Crystal record: FeGeSi (Cmmm)

The starting structure is that of FeGe2 (I4/mcm), with 1/2 of the Ge replaced by Si in one ordered arrangement.

How was it computed?
Structure relaxed by PBEsol in the program GPAW. Also run on that structure: r2SCAN (VASP). Relaxed separately: the machine-learned potential PET-OMat-S.

Computing times, on virtual CPUs of a shared server
Method | k-points | One run
PBEsol (GPAW) | 8×8×4 | 2.5 min on 8 CPUs
r2SCAN (VASP) | 8×8×4 | not given
PET-OMat-S | n/a | under 1 s on 1 CPU
One run is the wall time to compute the 12-atom cell from scratch, at fixed geometry with those k-points, plus any analysis of its bands, orbitals and charges, which differs between methods.

The density of states is a broadened average over interpolated bands, and can be 20% or more from the value at the Fermi level itself. Bulk FeGeSi was computed with parallel spins. At its relaxed geometry under PBEsol, one antiparallel start ends about 115 meV per magnetic atom higher, and no other order was tried.

Where are the atoms?
Orthorhombic, Cmmm (No. 65), with a = 4.795 Å, b = 8.041 Å, c = 8.076 Å
Si 4k (0, 0, 0.351), 4j (0, 0.345, 1/2)
Fe 8m (1/4, 1/4, 0.258)
Ge 4i (0, 0.157, 0), 4l (0, 1/2, 0.163)

What does the calculation predict?
Formation energy (eV/atom): PBEsol gives −0.267, PET-OMat-S gives −0.137
Spin moment per atom (μB): PBEsol gives 0.33, r2SCAN gives 0.42
Volume per atom (Å³): PBEsol gives 12.98, PET-OMat-S gives 13.49
Bulk modulus (GPa): PET-OMat-S gives 140
Density of states within 0.4 eV of E_F (states/eV per atom): PBEsol gives 0.52, r2SCAN gives 0.34

It has no band gap in PBEsol, and the states at the Fermi level are mainly Fe d.

What is known of its stability?
At 0 K, PET-OMat-S finds no imaginary vibration in a supercell of 48 atoms.